Relaxed structures: MnZn

In MnZn, every Mn atom was replaced by Cu or Re. Each began in the structure of MnZn, and the atoms and the lattice relaxed within its symmetry.

ReZn (Pm-3m), unstable to distortion according to a learned potential, relaxed in PBEsol (Quantum ESPRESSO):
{"group": "Pm-3m", "cell": {"a": 3.003}, "sites": [["Re", "1a", 0, 0, 0], ["Zn", "1b", 0.5, 0.5, 0.5]]}

ReZn (Pm-3m), held on the lattice of MnZn, relaxed in PBEsol (Quantum ESPRESSO):
{"group": "Pm-3m", "cell": {"a": 2.936}, "sites": [["Re", "1a", 0, 0, 0], ["Zn", "1b", 0.5, 0.5, 0.5]]}
